Relaxed structures: RbKCa2F6

In RbKCa2F6, every Ca atom was replaced by Mg or Cd. Each began in the structure of RbKCa2F6, and the atoms and the lattice relaxed within its symmetry.

RbKMg2F6 (Fm-3m), relaxed in r2SCAN (VASP):
{"group": "Fm-3m", "cell": {"a": 8.025}, "sites": [["F", "24d", 0, 0.25, 0.25], ["K", "4b", 0, 0, 0.5], ["Mg", "8c", 0.25, 0.25, 0.25], ["Rb", "4a", 0, 0, 0]]}

RbKCd2F6 (Fm-3m), unstable to distortion according to a learned potential, relaxed in r2SCAN (VASP) (doubtful):
{"group": "Fm-3m", "cell": {"a": 8.827}, "sites": [["Cd", "8c", 0.25, 0.25, 0.25], ["F", "24d", 0, 0.25, 0.25], ["K", "4b", 0, 0, 0.5], ["Rb", "4a", 0, 0, 0]]}

RbKCd2F6 (Fm-3m), unstable to distortion according to a learned potential, relaxed in PBE (GPAW):
{"group": "Fm-3m", "cell": {"a": 8.941}, "sites": [["Cd", "8c", 0.25, 0.25, 0.25], ["F", "24d", 0, 0.25, 0.25], ["K", "4b", 0, 0, 0.5], ["Rb", "4a", 0, 0, 0]]}
